Zr2V2S7Se (Cm)

Zr2V2S7Se was modelled from Zr2Sn2S7Se (Cm; itself made from SnS2 by substitution) by replacing Sn by V.

Method
VASP relaxed the cell in r2SCAN, with PBE PAW potentials (S, V_sv, Se, Zr_sv), a 500 eV cutoff, Gaussian smearing of 0.1 eV. A copy was also relaxed with PBEsol (VASP).

Computing times, on virtual CPUs of a shared Intel Xeon server
Method | k-points | One run
r2SCAN (VASP) | 5×5×5 | not given
PBEsol (VASP) | 5×5×5 | not given
HSE06 (VASP) | 3×3×3 | not given
PBEsol+DMFT (w2dynamics) | 6×6×6 | 15 min on 8 CPUs
One run is the wall time to compute the 12-atom cell from scratch, at fixed geometry with those k-points, plus any analysis of its bands, orbitals and charges, which differs between methods. DMFT's k-points and times are for primitive cells, which can have fewer atoms, and one run covers its bands and all the iterations of its loop.

r2SCAN tends to overstate a metal's moments. The formation energy's elemental references include the S8 molecule. Bulk Zr2V2S7Se was computed with parallel spins. At its relaxed geometry under PBEsol, one antiparallel start ends within 15 meV per magnetic atom, so the true order is left open. That test may not hold for r2SCAN, which finds much larger moments.

Properties
Formation energy (eV/atom): r2SCAN gives −1.329, PBEsol gives −1.149
Spin moment per atom (μB): r2SCAN gives 0.17, PBEsol gives 0.12
Volume per atom (Å³): r2SCAN gives 21.37, PBEsol gives 19.76

It has no band gap in r2SCAN, and the states at the Fermi level are mainly V d. Dynamical mean-field theory (PBEsol+DMFT in w2dynamics; U = 4.9 eV and J = 0.64 eV on V d; a static U of 3 eV on S p and 3 eV on Se p) describes the paramagnet at 600 K. Such results depend on U and J, and some true Mott insulators stay metals. The paramagnet is a metal whose quasiparticles are damped, so its mass enhancement is rough. It has a mass enhancement of 1.9 and unscreened d moments of up to 1.0 μB.

Stability
At 0 K, the machine-learned potential MACE-MPA-0 finds no imaginary vibration in a supercell of 24 atoms.

Structure
data_Zr2V2S7Se
_symmetry_space_group_name_H-M 'Cm'
_symmetry_Int_Tables_number 8
_cell_length_a 12.093
_cell_length_b 7.438
_cell_length_c 6.892
_cell_angle_alpha 90
_cell_angle_beta 124.17
_cell_angle_gamma 90
loop_
_atom_site_label
_atom_site_fract_x
_atom_site_fract_y
_atom_site_fract_z
S1 0.3806 0 0.1267
S2 0.1304 0.2838 0.6308
S3 0.8632 0 0.6132
S4 0.1206 0.2691 0.1197
S5 0.8631 0 0.1047
Se1 0.3673 0 0.637
Zr1 0.3876 0.2514 0.3825
V1 0.6251 0 0.903
V2 0.6234 0 0.3495